Triclinic SbP3O4F4 from first principles

SbP3O4F4 was built from AsOF (Cc) by replacing 75% of the As by P in an ordered pattern, then replacing As by Sb.

How was it computed?
Our DFT code relaxed the cell in r2SCAN+D3(BJ), with our DFT code's soft PAW datasets, plane waves to 500 eV, Gaussian smearing of 0.02 eV. That geometry also served for the hybrid HSE06+D3(BJ) (VASP).

Computing times, on virtual CPUs of a shared Intel Xeon server
Method | k-points | One run
r2SCAN+D3(BJ) (our DFT code) | 6×5×4 | 2.9 min on 2 CPUs
r2SCAN+D4 (our DFT code) | 6×5×4 | 2.5 min on 1 CPU
DD-PBE0+SOC (our DFT code) | 3×3×3 | 15 min on 2 CPUs
HSE06+D3(BJ) (VASP) | 3×3×3 | not given
One run is the wall time to compute the 12-atom cell from scratch, at fixed geometry with those k-points, plus any analysis of its bands, orbitals and charges, which differs between methods. One run of DD-PBE0+SOC (our DFT code) leaves out the run for its permittivity.

Spin-orbit coupling is left out of the properties listed below, though the crystal holds Sb. The formation energy's elemental references include orthorhombic P.

Where are the atoms?
data_SbP3O4F4
_symmetry_space_group_name_H-M 'P1'
_symmetry_Int_Tables_number 1
_cell_length_a 5.261
_cell_length_b 6.054
_cell_length_c 6.981
_cell_angle_alpha 74.47
_cell_angle_beta 70.19
_cell_angle_gamma 64.79
loop_
_atom_site_label
_atom_site_fract_x
_atom_site_fract_y
_atom_site_fract_z
O1 0.1869 0.9135 0.7926
O2 0.7199 0.3862 0.2891
O3 0.8389 0.0377 0.1182
O4 0.3884 0.479 0.6265
F1 0.8599 0.9687 0.4757
F2 0.2796 0.477 0.0512
F3 0.3567 0.9477 0.0689
F4 0.8864 0.4419 0.5543
P1 0.1157 0.0876 0.9441
P2 0.6161 0.5783 0.4511
P3 0.6355 0.1385 0.3356
Sb1 0.0487 0.6112 0.8551

What does the calculation predict?
Band gap (eV): r2SCAN+D3(BJ) gives 3.61, HSE06+D3(BJ) gives 4.44
Formation energy (eV/atom): r2SCAN+D3(BJ) gives −2.003
Volume per atom (Å³): r2SCAN+D3(BJ) gives 15.61

In r2SCAN+D3(BJ) the gap is direct; the valence edge is mainly P p, O p and P s. The hybrid DD-PBE0+SOC in our DFT code disagrees on the band gap, giving 5.65 eV. The hybrid HSE06+D3(BJ) in our DFT code has no result, as it relaxes the crystal to another structure. The machine-learned potential SevenNet-0+D3(BJ) has no result, as it relaxes the parent to another structure.

What is known of its stability?
At 0 K, r2SCAN+D3(BJ) finds no imaginary vibration at the zone centre.